Relaxed structures: LiYCu4

A uniaxial stress strained LiYCu4 along [110]. Positive strain is tensile. The atoms and the rest of the lattice relaxed, so that the only stress is the imposed one.

LiYCu4 (F-43m), relaxed in PBE (VASP):
{"group": "F-43m", "cell": {"a": 7.174}, "sites": [["Cu", "16e", 0.1236, 0.1236, 0.3764], ["Li", "4d", 0.25, 0.25, 0.75], ["Y", "4a", 0, 0, 0]]}

LiYCu4 (F-43m), -0.75% uniaxial strain along [110], relaxed in PBEsol (GPAW):
{"group": "Imm2", "cell": {"a": 4.955, "b": 5.008, "c": 7.079}, "sites": [["Cu", "4c", 0.2473, 0, 0.6234], ["Cu", "4d", 0, 0.2471, 0.3758], ["Li", "2b", 0, 0.5, 0.7511], ["Y", "2a", 0, 0, 0.0004]]}

LiYCu4 (F-43m), -0.75% uniaxial strain along [110], relaxed in LDA (SIESTA):
{"group": "Imm2", "cell": {"a": 4.871, "b": 4.921, "c": 6.957}, "sites": [["Cu", "4c", 0.2471, 0, 0.6234], ["Cu", "4d", 0, 0.247, 0.3759], ["Li", "2b", 0, 0.5, 0.7509], ["Y", "2a", 0, 0, 0.0005]]}

LiYCu4 (F-43m), -1.5% uniaxial strain along [110], relaxed in PBEsol (GPAW):
{"group": "Imm2", "cell": {"a": 4.917, "b": 5.023, "c": 7.095}, "sites": [["Cu", "4c", 0.2472, 0, 0.6232], ["Cu", "4d", 0, 0.2469, 0.3753], ["Li", "2b", 0, 0.5, 0.7522], ["Y", "2a", 0, 0, 0.0008]]}

LiYCu4 (F-43m), -1.5% uniaxial strain along [110], relaxed in LDA (SIESTA):
{"group": "Imm2", "cell": {"a": 4.834, "b": 4.935, "c": 6.973}, "sites": [["Cu", "4c", 0.2471, 0, 0.6232], ["Cu", "4d", 0, 0.2467, 0.3754], ["Li", "2b", 0, 0.5, 0.7518], ["Y", "2a", 0, 0, 0.0009]]}

LiYCu4 (F-43m), -2.25% uniaxial strain along [110], relaxed in PBEsol (GPAW):
{"group": "Imm2", "cell": {"a": 4.88, "b": 5.039, "c": 7.11}, "sites": [["Cu", "4c", 0.2472, 0, 0.623], ["Cu", "4d", 0, 0.2466, 0.3748], ["Li", "2b", 0, 0.5, 0.7534], ["Y", "2a", 0, 0, 0.0012]]}

LiYCu4 (F-43m), -2.25% uniaxial strain along [110], relaxed in PBE (VASP):
{"group": "Imm2", "cell": {"a": 4.959, "b": 5.124, "c": 7.226}, "sites": [["Cu", "4c", 0.2471, 0, 0.6229], ["Cu", "4d", 0, 0.2464, 0.3748], ["Li", "2b", 0, 0.5, 0.7536], ["Y", "2a", 0, 0, 0.0011]]}

LiYCu4 (F-43m), -2.25% uniaxial strain along [110], relaxed in LDA (SIESTA):
{"group": "Imm2", "cell": {"a": 4.797, "b": 4.949, "c": 6.989}, "sites": [["Cu", "4c", 0.2471, 0, 0.6231], ["Cu", "4d", 0, 0.2464, 0.3749], ["Li", "2b", 0, 0.5, 0.7528], ["Y", "2a", 0, 0, 0.0013]]}

LiYCu4 (F-43m), -2.25% uniaxial strain along [110], other dimensions held, relaxed in PBEsol (GPAW):
{"group": "Imm2", "cell": {"a": 4.88, "b": 4.992, "c": 7.06}, "sites": [["Cu", "4c", 0.2472, 0, 0.3768], ["Cu", "4d", 0, 0.2469, 0.6248], ["Li", "2b", 0, 0.5, 0.2477], ["Y", "2a", 0, 0, 0.999]]}

LiYCu4 (F-43m), -2.25% uniaxial strain along [110], other dimensions held, relaxed in LDA (SIESTA):
{"group": "Imm2", "cell": {"a": 4.797, "b": 4.907, "c": 6.94}, "sites": [["Cu", "4c", 0.2471, 0, 0.6233], ["Cu", "4d", 0, 0.2467, 0.3752], ["Li", "2b", 0, 0.5, 0.7519], ["Y", "2a", 0, 0, 0.001]]}
